Relaxed structures: LaPbAlTiO6

The Al and Ti atoms of LaPbAlTiO6 were arranged in different patterns on the sites that they share. All patterns used one cell of 20 atoms with 4 of these sites, and the atoms and the lattice relaxed.

LaPbAlTiO6 (I-4m2), relaxed in r2SCAN (VASP):
{"group": "I-4m2", "cell": {"a": 5.461, "c": 7.722}, "sites": [["Al", "2d", 0, 0.5, 0.75], ["La", "2b", 0, 0, 0.5], ["O", "4f", 0, 0.5, 0.5034], ["O", "8h", 0.2466, 0.2534, 0.75], ["Pb", "2a", 0, 0, 0], ["Ti", "2c", 0, 0.5, 0.25]]}

LaPbAlTiO6 (I-4m2), relaxed in PBEsol (VASP):
{"group": "I-4m2", "cell": {"a": 5.439, "c": 7.691}, "sites": [["Al", "2d", 0, 0.5, 0.75], ["La", "2b", 0, 0, 0.5], ["O", "4f", 0, 0.5, 0.503], ["O", "8h", 0.247, 0.253, 0.75], ["Pb", "2a", 0, 0, 0], ["Ti", "2c", 0, 0.5, 0.25]]}

LaPbAlTiO6 (P42/mmc), unstable to distortion according to a learned potential, relaxed in PBEsol (VASP):
{"group": "P4_2/mmc", "cell": {"a": 5.424, "c": 7.753}, "sites": [["Al", "2e", 0, 0, 0.25], ["La", "2c", 0, 0.5, 0], ["O", "2a", 0, 0, 0], ["O", "2b", 0.5, 0.5, 0], ["O", "8n", 0.2478, 0.2478, 0.25], ["Pb", "2d", 0, 0.5, 0.5], ["Ti", "2f", 0.5, 0.5, 0.25]]}

LaPbAlTiO6 (P4/nmm), unstable to distortion according to a learned potential, relaxed in PBEsol (VASP):
{"group": "P4/nmm", "origin": 2, "cell": {"a": 5.455, "c": 7.683}, "sites": [["Al", "2a", 0.25, 0.75, 0], ["La", "2c", 0.25, 0.25, 0.7665], ["O", "4d", 0, 0, 0], ["O", "4e", 0, 0, 0.5], ["O", "4f", 0.25, 0.75, 0.2465], ["Pb", "2c", 0.25, 0.25, 0.2363], ["Ti", "2b", 0.25, 0.75, 0.5]]}
